Trigonal AuBiS2 from first principles

This crystal was modelled from AgBiS2 (P-3m1) by replacing Ag by Au.

How was it computed?
PBEsol: plane-wave DFT (VASP), gave the structure
PET-OMat-S: machine-learned potential, relaxed for itself

Computing times, on virtual CPUs of a shared Intel Xeon server
Method | k-points | One run
PBEsol (VASP) | 9×9×9 | 52 s on 1 CPU
PET-OMat-S | n/a | under 1 s on 1 CPU
One run is the wall time to compute the 4-atom cell from scratch, at fixed geometry with those k-points, plus any analysis of its bands, orbitals and charges, which differs between methods.

A machine-learned potential finds that this structure, once disturbed, distorts and gains at least 188 meV per atom. The formation energy's elemental references include the S8 molecule.

Where are the atoms?
The crystal is trigonal (R-3m). Its primitive cell in JSON:
{"lattice_angstrom": [[2.0022, 3.4679, 0.0], [2.0022, -3.4679, 0.0], [0.0, 2.3119, -6.0006]], "species": ["S", "S", "Au", "Bi"], "fractional": [[0.2583, 0.7417, 0.2251], [0.7417, 0.2583, 0.7749], [0.0, 0.0, 0.0], [0.5, 0.5, 0.5]]}

Bi has 6 S at 2.84 Å; Au has 6 S at 2.68 Å.

What does the calculation predict?
Formation energy (eV/atom): PBEsol gives −0.099, PET-OMat-S gives −0.050
Volume per atom (Å³): PBEsol gives 20.83, PET-OMat-S gives 22.09
Highest TO phonon at Γ (cm⁻¹): PBEsol gives 251, PET-OMat-S gives 230

It has no band gap in PBEsol.

What is known of its stability?
At 0 K, PBEsol finds no imaginary vibration at the zone centre, though PET-OMat-S finds it unstable against strain.